Relaxed structures: Ga3AlB2N6

In Ga3AlB2N6, every Al atom was replaced by Sc, In or Sb. Each began in the structure of Ga3AlB2N6, and the atoms and the lattice relaxed within its symmetry.

Ga3SbB2N6 (P3m1), held on the lattice of Ga3AlB2N6, relaxed in rev-vdW-DF2 (VASP):
{"group": "P3m1", "cell": {"a": 2.941, "c": 15.597}, "sites": [["B", "1a", 0, 0, 0.6487], ["B", "1a", 0, 0, 0.9646], ["Ga", "1a", 0, 0, 0.3238], ["Ga", "1b", "1/3", "2/3", 0.493], ["Ga", "1b", "1/3", "2/3", 0.7985], ["N", "1b", "1/3", "2/3", 0.374], ["N", "1b", "1/3", "2/3", 0.6711], ["N", "1b", "1/3", "2/3", 0.9746], ["N", "1c", "2/3", "1/3", 0.2298], ["N", "1c", "2/3", "1/3", 0.5428], ["N", "1c", "2/3", "1/3", 0.8384], ["Sb", "1b", "1/3", "2/3", 0.1406]]}
